Relaxed structures: Co4Ni8Cu

Films of Co4Ni8Cu with (100) faces were cut to different thicknesses. Each has the bulk's composition, and bare surfaces. Indices refer to the conventional cell of the ordered crystal (C2/m). The in-plane lattice was held at the bulk's, and all atoms relaxed.

Co4Ni8Cu (C2/m), spin-polarized, relaxed in PBEsol:
{"group": "C2/m", "cell": {"a": 7.752, "b": 3.47, "c": 10.132, "beta": 94.2}, "sites": [["Co", "4i", 0.1176, 0.5, 0.1567], ["Co", "4i", 0.1541, 0, 0.5373], ["Cu", "2a", 0, 0, 0], ["Ni", "4i", 0.0393, 0.5, 0.385], ["Ni", "4i", 0.0777, 0, 0.7681], ["Ni", "4i", 0.1923, 0.5, 0.9223], ["Ni", "4i", 0.2298, 0, 0.3086]]}

The (100) surface of Co4Ni8Cu (C2/m), 3.9 Å film, spin-polarized, relaxed in r2SCAN:
13
Lattice="3.5433 0 0 0 10.2416 0 0 0 16.5541" pbc="T T F"
Ni 1.772 6.951 6.684
Ni 0 0.6 6.904
Co 1.772 4.558 7.187
Co 0 8.402 7.427
Ni 1.772 2.105 7.641
Ni 0 6.042 8.048
Cu 1.772 9.952 8.277
Ni 0 3.621 8.506
Ni 1.772 7.557 8.913
Co 0 1.26 9.127
Co 1.772 5.104 9.367
Ni 0 9.062 9.65
Ni 1.772 2.711 9.87

The (100) surface of Co4Ni8Cu (C2/m), 3.9 Å film, spin-polarized, relaxed in PBEsol:
13
Lattice="3.4695 0 0 0 10.132 0 0 0 16.5541" pbc="T T F"
Ni 1.735 6.909 6.701
Ni 0 0.517 6.851
Co 1.735 4.548 7.187
Co 0 8.307 7.495
Ni 1.735 2.084 7.584
Ni 0 5.984 8.089
Cu 1.735 9.845 8.277
Ni 0 3.574 8.465
Ni 1.735 7.475 8.97
Co 0 1.252 9.059
Co 1.735 5.01 9.367
Ni 0 9.042 9.703
Ni 1.735 2.649 9.853

The (100) surface of Co4Ni8Cu (C2/m), 7.7 Å film, spin-polarized, relaxed in r2SCAN:
26
Lattice="3.5433 0 0 0 10.2416 0 0 0 20.4206" pbc="T T F"
Ni 1.772 6.861 6.629
Ni 0 0.597 6.93
Co 1.772 4.489 7.267
Co 0 8.353 7.385
Ni 1.772 2.06 7.726
Ni 0 5.97 7.969
Cu 1.772 9.871 8.223
Ni 0 3.552 8.55
Ni 1.772 7.503 8.878
Co 0 1.213 9.176
Co 1.772 5.094 9.518
Ni 0 9.04 9.781
Ni 1.772 2.726 10.065
Ni 0 6.646 10.356
Ni 1.772 0.332 10.639
Co 0 4.278 10.902
Co 1.772 8.159 11.245
Ni 0 1.869 11.543
Ni 1.772 5.82 11.871
Cu 0 9.743 12.197
Ni 1.772 3.402 12.452
Ni 0 7.313 12.695
Co 1.772 1.019 13.035
Co 0 4.884 13.153
Ni 1.772 8.775 13.49
Ni 0 2.511 13.792

The (100) surface of Co4Ni8Cu (C2/m), 7.7 Å film, spin-polarized, relaxed in PBEsol:
26
Lattice="3.4695 0 0 0 10.132 0 0 0 20.4206" pbc="T T F"
Ni 1.735 6.897 6.638
Ni 0 0.601 6.899
Co 1.735 4.52 7.232
Co 0 8.319 7.407
Ni 1.735 2.1 7.661
Ni 0 5.952 7.97
Cu 1.735 9.823 8.233
Ni 0 3.573 8.525
Ni 1.735 7.47 8.907
Co 0 1.242 9.155
Co 1.735 5.071 9.494
Ni 0 8.962 9.783
Ni 1.735 2.703 10.035
Ni 0 6.569 10.385
Ni 1.735 0.31 10.637
Co 0 4.201 10.926
Co 1.735 8.03 11.265
Ni 0 1.802 11.513
Ni 1.735 5.7 11.895
Cu 0 9.581 12.188
Ni 1.735 3.32 12.451
Ni 0 7.172 12.76
Co 1.735 0.953 13.013
Co 0 4.752 13.188
Ni 1.735 8.671 13.522
Ni 0 2.375 13.783

The (100) surface of Co4Ni8Cu (C2/m), 11.6 Å film, spin-polarized, relaxed in r2SCAN:
39
Lattice="3.5433 0 0 0 10.2416 0 0 0 24.2871" pbc="T T F"
Ni 1.772 6.784 6.655
Ni 0 0.519 6.955
Co 1.772 4.417 7.291
Co 0 8.274 7.403
Ni 1.772 1.994 7.727
Ni 0 5.891 7.992
Cu 1.772 9.799 8.245
Ni 0 3.477 8.578
Ni 1.772 7.419 8.911
Co 0 1.152 9.185
Co 1.772 5.01 9.543
Ni 0 8.97 9.784
Ni 1.772 2.649 10.08
Ni 0 6.569 10.375
Ni 1.772 0.278 10.652
Co 0 4.209 10.966
Co 1.772 8.106 11.238
Ni 0 1.81 11.557
Ni 1.772 5.753 11.86
Cu 0 9.662 12.144
Ni 1.772 3.33 12.428
Ni 0 7.272 12.731
Co 1.772 0.976 13.049
Co 0 4.874 13.321
Ni 1.772 8.805 13.635
Ni 0 2.514 13.912
Ni 1.772 6.434 14.207
Ni 0 0.113 14.503
Co 1.772 4.073 14.744
Co 0 7.931 15.102
Ni 1.772 1.664 15.376
Ni 0 5.606 15.709
Cu 1.772 9.525 16.042
Ni 0 3.191 16.295
Ni 1.772 7.089 16.561
Co 0 0.809 16.884
Co 1.772 4.666 16.996
Ni 0 8.563 17.333
Ni 1.772 2.299 17.632

The (100) surface of Co4Ni8Cu (C2/m), 11.6 Å film, spin-polarized, relaxed in PBEsol:
39
Lattice="3.4695 0 0 0 10.132 0 0 0 24.2871" pbc="T T F"
Ni 1.735 6.886 6.627
Ni 0 0.596 6.899
Co 1.735 4.508 7.228
Co 0 8.31 7.398
Ni 1.735 2.097 7.668
Ni 0 5.943 7.961
Cu 1.735 9.818 8.229
Ni 0 3.57 8.534
Ni 1.735 7.458 8.899
Co 0 1.24 9.158
Co 1.735 5.06 9.492
Ni 0 8.961 9.768
Ni 1.735 2.706 10.043
Ni 0 6.568 10.38
Ni 1.735 0.323 10.641
Co 0 4.2 10.956
Co 1.735 8.041 11.243
Ni 0 1.814 11.533
Ni 1.735 5.688 11.854
Cu 0 9.559 12.144
Ni 1.735 3.298 12.433
Ni 0 7.172 12.754
Co 1.735 0.945 13.044
Co 0 4.785 13.331
Ni 1.735 8.662 13.646
Ni 0 2.418 13.907
Ni 1.735 6.279 14.244
Ni 0 0.025 14.519
Co 1.735 3.925 14.795
Co 0 7.746 15.129
Ni 1.735 1.528 15.388
Ni 0 5.416 15.753
Cu 1.735 9.299 16.059
Ni 0 3.042 16.326
Ni 1.735 6.889 16.619
Co 0 0.676 16.889
Co 1.735 4.477 17.059
Ni 0 8.389 17.388
Ni 1.735 2.1 17.66
